Relaxed structures: Ba4BiSe2

In Ba4BiSe2, one Se atom in 8 was replaced by P, S or I. All runs used one cell of 28 atoms, in which the atoms and the lattice relaxed.

Ba4BiSe2 (I41/amd), relaxed in r2SCAN:
{"group": "I4_1/amd", "origin": 2, "cell": {"a": 10.675, "c": 10.469}, "sites": [["Ba", "16h", 0, 0.0688, 0.2006], ["Bi", "4a", 0, 0.25, 0.875], ["Se", "8d", 0, 0, 0.5]]}

P substituting for Se in Ba4BiSe2 (I41/amd), 1 in 8, relaxed in r2SCAN:
{"group": "P2/m", "cell": {"a": 10.507, "b": 10.67, "c": 10.64, "beta": 90.3}, "sites": [["Ba", "2m", 0.201, 0, 0.5678], ["Ba", "2m", 0.2012, 0, 0.9306], ["Ba", "2n", 0.2913, 0.5, 0.9359], ["Ba", "2n", 0.2991, 0.5, 0.5702], ["Ba", "4o", 0.0488, 0.3225, 0.2419], ["Ba", "4o", 0.4511, 0.1823, 0.2499], ["Bi", "2m", 0.1244, 0, 0.2486], ["Bi", "2n", 0.3771, 0.5, 0.2535], ["P", "1b", 0, 0.5, 0], ["Se", "1d", 0.5, 0, 0], ["Se", "1f", 0, 0.5, 0.5], ["Se", "1g", 0.5, 0, 0.5], ["Se", "4o", 0.2508, 0.2484, 0.7474]]}

S substituting for Se in Ba4BiSe2 (I41/amd), 1 in 8, relaxed in r2SCAN:
{"group": "P2/m", "cell": {"a": 10.446, "b": 10.665, "c": 10.632, "beta": 90.01}, "sites": [["Ba", "2m", 0.1998, 0, 0.5694], ["Ba", "2m", 0.2, 0, 0.9315], ["Ba", "2n", 0.2926, 0.5, 0.9329], ["Ba", "2n", 0.2991, 0.5, 0.5691], ["Ba", "4o", 0.0492, 0.321, 0.2442], ["Ba", "4o", 0.4502, 0.1815, 0.2498], ["Bi", "2m", 0.1241, 0, 0.2503], ["Bi", "2n", 0.3749, 0.5, 0.2494], ["S", "1b", 0, 0.5, 0], ["Se", "1d", 0.5, 0, 0], ["Se", "1f", 0, 0.5, 0.5], ["Se", "1g", 0.5, 0, 0.5], ["Se", "4o", 0.2498, 0.2501, 0.7503]]}

I substituting for Se in Ba4BiSe2 (I41/amd), 1 in 8, relaxed in r2SCAN:
{"group": "P2/m", "cell": {"a": 10.463, "b": 10.697, "c": 10.792, "beta": 90.1}, "sites": [["Ba", "2m", 0.1995, 0, 0.5688], ["Ba", "2m", 0.2007, 0, 0.9322], ["Ba", "2n", 0.2993, 0.5, 0.9316], ["Ba", "2n", 0.3179, 0.5, 0.5771], ["Ba", "4o", 0.049, 0.3122, 0.2329], ["Ba", "4o", 0.4488, 0.1801, 0.2498], ["Bi", "2m", 0.1273, 0, 0.2506], ["Bi", "2n", 0.37, 0.5, 0.2518], ["I", "1f", 0, 0.5, 0.5], ["Se", "1b", 0, 0.5, 0], ["Se", "1d", 0.5, 0, 0], ["Se", "1g", 0.5, 0, 0.5], ["Se", "4o", 0.2511, 0.2503, 0.7461]]}
